Relaxed structures: PbSn4Se5

Films of PbSn4Se5 with (100) faces were cut to different thicknesses. Each has the bulk's composition, and bare surfaces. Indices refer to the conventional cell of the ordered crystal (I4/mmm). On the cubic axes of the simpler crystal in which Sn and Pb aren't told apart, (100) is of the type {110}. The in-plane lattice was held at the bulk's, and all atoms relaxed.

The (100) surface of PbSn4Se5 (I4/mmm), 4.2 Å film, relaxed in PBEsol (VASP):
20
Lattice="29.9009 0 0 0 4.2262 0 0 0 15.1133" pbc="T T F"
Sn 8.929 2.113 6.477
Pb 14.95 2.113 6.455
Sn 20.972 2.113 6.477
Sn 2.986 2.113 6.597
Sn 26.915 2.113 6.597
Se 0 2.113 6.821
Se 11.913 2.113 6.757
Se 17.988 2.113 6.757
Se 5.977 2.113 6.882
Se 23.924 2.113 6.882
Se 8.973 0 8.231
Se 20.927 0 8.231
Se 14.95 0 8.293
Se 3.038 0 8.356
Se 26.863 0 8.356
Sn 11.964 0 8.516
Sn 17.936 0 8.516
Sn 6.022 0 8.637
Sn 23.879 0 8.637
Pb 0 0 8.658

The (100) surface of PbSn4Se5 (I4/mmm), 6.3 Å film, relaxed in PBEsol (VASP):
30
Lattice="29.9009 0 0 0 4.2262 0 0 0 17.2266" pbc="T T F"
Se 0 2.113 6.545
Pb 14.95 2.113 6.538
Sn 2.966 2.113 6.594
Sn 9.148 2.113 6.632
Se 11.852 2.113 6.608
Se 18.049 2.113 6.608
Sn 20.753 2.113 6.632
Sn 26.935 2.113 6.594
Se 5.789 2.113 6.693
Se 24.112 2.113 6.693
Pb 0 0 8.613
Se 3.02 0 8.613
Sn 5.914 0 8.613
Se 9 0 8.613
Sn 11.959 0 8.613
Se 14.95 0 8.613
Sn 17.942 0 8.613
Se 20.901 0 8.613
Sn 23.986 0 8.613
Se 26.881 0 8.613
Se 5.789 2.113 10.534
Se 24.112 2.113 10.534
Sn 2.966 2.113 10.633
Sn 9.148 2.113 10.595
Se 11.852 2.113 10.619
Se 18.049 2.113 10.619
Sn 20.753 2.113 10.595
Sn 26.935 2.113 10.633
Se 0 2.113 10.682
Pb 14.95 2.113 10.688

The (100) surface of PbSn4Se5 (I4/mmm), 8.5 Å film, relaxed in PBEsol (VASP):
40
Lattice="29.9009 0 0 0 4.2262 0 0 0 19.34" pbc="T T F"
Pb 14.95 2.113 6.434
Sn 8.917 2.113 6.509
Sn 20.984 2.113 6.509
Se 0 2.113 6.581
Sn 2.958 2.113 6.634
Se 11.914 2.113 6.559
Se 17.986 2.113 6.559
Sn 26.943 2.113 6.634
Se 5.972 2.113 6.69
Se 23.929 2.113 6.69
Se 8.979 0 8.306
Se 14.95 0 8.308
Se 20.922 0 8.306
Se 3.033 0 8.437
Sn 11.949 0 8.356
Sn 17.952 0 8.356
Se 26.868 0 8.437
Pb 0 0 8.487
Sn 6.004 0 8.484
Sn 23.897 0 8.484
Sn 8.946 2.113 10.856
Se 11.918 2.113 10.903
Pb 14.95 2.113 10.853
Se 17.983 2.113 10.903
Sn 20.954 2.113 10.856
Se 0 2.113 11.032
Sn 3.001 2.113 10.984
Se 5.971 2.113 11.034
Se 23.93 2.113 11.034
Sn 26.899 2.113 10.984
Se 8.978 0 12.65
Se 20.922 0 12.65
Sn 11.993 0 12.706
Sn 17.908 0 12.706
Se 3.036 0 12.781
Sn 6.034 0 12.831
Se 14.95 0 12.759
Sn 23.867 0 12.831
Se 26.865 0 12.781
Pb 0 0 12.906
